Ba3SrMn4O12 (P-3m1)

Ba3SrMn4O12 was derived from SrMnO3 (P63/mmc) by replacing 75% of the Sr by Ba in an ordered pattern.

Structure relaxed by PBE in the program VASP. Relaxed separately: the machine-learned potential SevenNet-l3i5.

Computing times, on virtual CPUs of a shared server
Method | k-points | One run
PBE (VASP) | 5×5×3 | 3.2 min on 12 CPUs
SevenNet-l3i5 | n/a | 1.5 s on 1 CPU
One run is the wall time to compute the 20-atom cell from scratch, at fixed geometry with those k-points, plus any analysis of its bands, orbitals and charges, which differs between methods.

The formation energy's elemental references include antiferromagnetic fcc Mn. Bulk Ba3SrMn4O12 was computed with parallel spins. At its relaxed geometry under PBE, one antiparallel start ends about 135 meV per magnetic atom lower, so the moment, gap and stability given are not the ground state's.

Band gap (eV): PBE gives 0.54
Formation energy (eV/atom): PBE gives −2.257
Spin moment per atom (μB): PBE gives 0.60
Volume per atom (Å³): PBE gives 12.93, SevenNet-l3i5 gives 13.21
Bulk modulus (GPa): SevenNet-l3i5 gives 104

In PBE the valence edge is mainly Mn d and O p; the conduction edge is mainly Mn d.

At 0 K, SevenNet-l3i5 finds it unstable, with imaginary vibration at the zone centre (down to 93i cm⁻¹).

The crystal is trigonal (P-3m1). Its primitive cell in extended XYZ format, in Å:
20
Lattice="-2.831 -4.9035 0 5.6621 0 0 0 0 9.3156" pbc="T T T"
O -1.416 -2.452 4.658
O 2.831 0 4.658
O 1.416 -2.452 4.658
O -1.416 -2.452 0
O 2.831 0 0
O 1.416 -2.452 0
O 0 -1.83 6.973
O -1.246 -3.989 6.973
O 1.246 -3.989 6.973
O 2.831 -3.074 2.343
O 4.077 -0.915 2.343
O 1.585 -0.915 2.343
Mn 0 -3.269 8.255
Mn 2.831 -1.634 1.06
Mn 2.831 -1.634 3.611
Mn 0 -3.269 5.705
Ba 0 -3.269 2.336
Ba 2.831 -1.634 6.98
Ba 0 0 0
Sr 0 0 4.658